Relaxed structures: Co6Al5Ga3

The Al and Ga atoms of Co6Al5Ga3 were arranged in different patterns on the sites that they share. All patterns used one cell of 14 atoms with 8 of these sites, and the atoms and the lattice relaxed.

Co6Al5Ga3 (Pm), Pm order with 75% unlike pairs, relaxed in r2SCAN:
{"group": "Pm", "cell": {"a": 6.807, "b": 3.997, "c": 6.926, "beta": 109.87}, "sites": [["Al", "1a", 0.3868, 0, 0.1265], ["Al", "1a", 0.8587, 0, 0.6213], ["Al", "1b", 0.14, 0.5, 0.8802], ["Al", "1b", 0.3867, 0.5, 0.6316], ["Al", "1b", 0.8556, 0.5, 0.1166], ["Co", "1a", 0.0002, 0, 0.0007], ["Co", "1a", 0.2359, 0, 0.7446], ["Co", "1a", 0.7667, 0, 0.2564], ["Co", "1b", 0.2356, 0.5, 0.2458], ["Co", "1b", 0.7635, 0.5, 0.7535], ["Co", "1b", 0.9991, 0.5, 0.4992], ["Ga", "1a", 0.1447, 0, 0.3815], ["Ga", "1a", 0.6135, 0, 0.8721], ["Ga", "1b", 0.6131, 0.5, 0.3699]]}

Co6Al5Ga3 (Pm), Pm order with 75% unlike pairs, relaxed in PBEsol:
{"group": "Pm", "cell": {"a": 6.794, "b": 3.993, "c": 6.919, "beta": 109.86}, "sites": [["Al", "1a", 0.3874, 0, 0.1272], ["Al", "1a", 0.8575, 0, 0.6209], ["Al", "1b", 0.1409, 0.5, 0.8805], ["Al", "1b", 0.3873, 0.5, 0.6311], ["Al", "1b", 0.8544, 0.5, 0.1164], ["Co", "1a", 0.0002, 0, 0.001], ["Co", "1a", 0.236, 0, 0.7445], ["Co", "1a", 0.7667, 0, 0.2564], ["Co", "1b", 0.2356, 0.5, 0.2459], ["Co", "1b", 0.7636, 0.5, 0.7536], ["Co", "1b", 0.9993, 0.5, 0.499], ["Ga", "1a", 0.1449, 0, 0.3815], ["Ga", "1a", 0.6134, 0, 0.872], ["Ga", "1b", 0.6131, 0.5, 0.3701]]}

Co6Al5Ga3 (Pm), Pm order with 58% unlike pairs, relaxed in r2SCAN:
{"group": "Pm", "cell": {"a": 6.819, "b": 3.995, "c": 6.936, "beta": 110.11}, "sites": [["Al", "1a", 0.145, 0, 0.3838], ["Al", "1a", 0.3858, 0, 0.1294], ["Al", "1a", 0.613, 0, 0.8708], ["Al", "1a", 0.8601, 0, 0.6211], ["Al", "1b", 0.1411, 0.5, 0.881], ["Co", "1a", 0.0003, 0, 0.0013], ["Co", "1a", 0.2365, 0, 0.7476], ["Co", "1a", 0.7665, 0, 0.2551], ["Co", "1b", 0.2366, 0.5, 0.2468], ["Co", "1b", 0.7634, 0.5, 0.7547], ["Co", "1b", 0.9987, 0.5, 0.4996], ["Ga", "1b", 0.385, 0.5, 0.6323], ["Ga", "1b", 0.6127, 0.5, 0.3717], ["Ga", "1b", 0.8577, 0.5, 0.1181]]}

Co6Al5Ga3 (Pm), Pm order with 58% unlike pairs, relaxed in PBEsol:
{"group": "Pm", "cell": {"a": 6.806, "b": 3.991, "c": 6.928, "beta": 110.09}, "sites": [["Al", "1a", 0.146, 0, 0.3841], ["Al", "1a", 0.3863, 0, 0.1298], ["Al", "1a", 0.6126, 0, 0.8707], ["Al", "1a", 0.859, 0, 0.6207], ["Al", "1b", 0.142, 0.5, 0.8811], ["Co", "1a", 0.0001, 0, 0.0015], ["Co", "1a", 0.2364, 0, 0.7475], ["Co", "1a", 0.7666, 0, 0.2551], ["Co", "1b", 0.2366, 0.5, 0.2466], ["Co", "1b", 0.7634, 0.5, 0.7548], ["Co", "1b", 0.9986, 0.5, 0.4993], ["Ga", "1b", 0.3853, 0.5, 0.6318], ["Ga", "1b", 0.6125, 0.5, 0.3718], ["Ga", "1b", 0.8573, 0.5, 0.1181]]}

Co6Al5Ga3 (Pm), Pm order with 50% unlike pairs, relaxed in r2SCAN:
{"group": "Pm", "cell": {"a": 6.816, "b": 3.996, "c": 6.925, "beta": 109.84}, "sites": [["Al", "1a", 0.1418, 0, 0.3799], ["Al", "1a", 0.3846, 0, 0.1281], ["Al", "1b", 0.1442, 0.5, 0.884], ["Al", "1b", 0.3852, 0.5, 0.6306], ["Al", "1b", 0.8603, 0.5, 0.1204], ["Co", "1a", 0.2367, 0, 0.746], ["Co", "1a", 0.766, 0, 0.2581], ["Co", "1a", 0.998, 0, 0.9999], ["Co", "1b", 0.2382, 0.5, 0.2477], ["Co", "1b", 0.766, 0.5, 0.7542], ["Co", "1b", 0.9988, 0.5, 0.5007], ["Ga", "1a", 0.6117, 0, 0.875], ["Ga", "1a", 0.8603, 0, 0.6214], ["Ga", "1b", 0.6106, 0.5, 0.3672]]}

Co6Al5Ga3 (Pm), Pm order with 50% unlike pairs, relaxed in PBEsol:
{"group": "Pm", "cell": {"a": 6.803, "b": 3.992, "c": 6.918, "beta": 109.83}, "sites": [["Al", "1a", 0.1425, 0, 0.3802], ["Al", "1a", 0.3853, 0, 0.1284], ["Al", "1b", 0.1449, 0.5, 0.8841], ["Al", "1b", 0.3859, 0.5, 0.6305], ["Al", "1b", 0.859, 0.5, 0.1201], ["Co", "1a", 0.2368, 0, 0.7459], ["Co", "1a", 0.7659, 0, 0.2581], ["Co", "1a", 0.9978, 0, 0.9995], ["Co", "1b", 0.2381, 0.5, 0.2476], ["Co", "1b", 0.7661, 0.5, 0.7544], ["Co", "1b", 0.9984, 0.5, 0.5009], ["Ga", "1a", 0.6118, 0, 0.8745], ["Ga", "1a", 0.8594, 0, 0.6211], ["Ga", "1b", 0.6107, 0.5, 0.3681]]}

Co6Al5Ga3 (Pm), Pm order with 42% unlike pairs, relaxed in r2SCAN:
{"group": "Pm", "cell": {"a": 6.805, "b": 4.0, "c": 6.927, "beta": 109.66}, "sites": [["Al", "1a", 0.1442, 0, 0.3827], ["Al", "1a", 0.3848, 0, 0.1303], ["Al", "1a", 0.8603, 0, 0.6202], ["Al", "1b", 0.1414, 0.5, 0.8802], ["Al", "1b", 0.614, 0.5, 0.3744], ["Co", "1a", 0.2378, 0, 0.7465], ["Co", "1a", 0.7649, 0, 0.2547], ["Co", "1a", 0.9986, 0, 0.0003], ["Co", "1b", 0.0002, 0.5, 0.5015], ["Co", "1b", 0.2356, 0.5, 0.245], ["Co", "1b", 0.7645, 0.5, 0.7585], ["Ga", "1a", 0.6117, 0, 0.8703], ["Ga", "1b", 0.3855, 0.5, 0.6257], ["Ga", "1b", 0.859, 0.5, 0.1229]]}

Co6Al5Ga3 (Pm), Pm order with 42% unlike pairs, relaxed in PBEsol:
{"group": "Pm", "cell": {"a": 6.793, "b": 3.996, "c": 6.92, "beta": 109.66}, "sites": [["Al", "1a", 0.1451, 0, 0.3829], ["Al", "1a", 0.3853, 0, 0.1299], ["Al", "1a", 0.8592, 0, 0.6199], ["Al", "1b", 0.1422, 0.5, 0.8805], ["Al", "1b", 0.6137, 0.5, 0.3741], ["Co", "1a", 0.2377, 0, 0.7464], ["Co", "1a", 0.7651, 0, 0.2547], ["Co", "1a", 0.9982, 0, 0.0004], ["Co", "1b", 0.0003, 0.5, 0.5013], ["Co", "1b", 0.2356, 0.5, 0.2451], ["Co", "1b", 0.7643, 0.5, 0.7586], ["Ga", "1a", 0.6114, 0, 0.8704], ["Ga", "1b", 0.3858, 0.5, 0.6264], ["Ga", "1b", 0.8584, 0.5, 0.1227]]}
